RbNaAsH (P3m1)

This crystal was modelled from CsNaAsH (P3m1) by replacing Cs by Rb.

How was it computed?
Structure relaxed by r2SCAN in the program VASP. Also run on that structure: the hybrid HSE06 (VASP).

Computing times, on virtual CPUs of a shared Intel Xeon server
Method | k-points | One run
r2SCAN (VASP) | 6×6×6 | not given
MS2 (GPAW) | 6×6×6 | 76 s on 2 CPUs
HSE06 (VASP) | 3×3×3 | not given
DSH (VASP) | 3×3×3 | not given
One run is the wall time to compute the 4-atom cell from scratch, at fixed geometry with those k-points, plus any analysis of its bands, orbitals and charges, which differs between methods. One run of DSH (VASP) leaves out the run for its permittivity.

A mobility here is the drift mobility that phonons alone allow, with no impurities, defects or alloy disorder; a Hall mobility can be 0.6 to 2 times that. It is from the Boltzmann equation at the r2SCAN geometry, with bands fitted to a separate HSE06 run and spin–orbit coupling added. The phonons and couplings are PBEsol's, as the program for them takes no meta-GGA. The phonons are adjusted to match the speeds of sound and zone-centre vibrations of r2SCAN (VASP), and PBEsol's permittivity is lowered by a rule tuned to measured ones. In tests with r2SCAN the mobility was 0.7 to 1.2 times the highest measured one for the purest crystals (Si, Ge, GaAs and InP). Across 33 crystals this ratio was typically 1.3, as it was with PBEsol, and between 0.8 and 5 in four cases out of five. A change of under about 10% can be numerical.

Where are the atoms?
The crystal is trigonal (P3m1). Its primitive cell in extended XYZ format, in Å:
4
Lattice="5.1555 0 0 -2.5778 4.4648 0 0 0 4.6217" pbc="T T T"
H 2.578 1.488 3.792
Na 0 2.977 2.265
As 2.578 1.488 2.249
Rb 0 0 4.594

What is known of its stability?
At 0 K, r2SCAN finds no imaginary vibration at the zone centre.

What does the calculation predict?
Property | r2SCAN | HSE06
Band gap (eV) | 1.18 | 1.47
Formation energy (eV/atom) | −0.450 | n/a
Volume per atom (Å³) | 26.60 | n/a
Electron mobility at 300 K (mean over directions), in cm²/(V s) | 104.4 | n/a

In r2SCAN the gap is indirect; the valence edge is mainly As p; the conduction edge is mainly As s and Na s. AK13 in the program VASP disagrees on the band gap, giving 3.28 eV. LDA+SOC in the program GPAW disagrees on the band gap, giving 0.45 eV.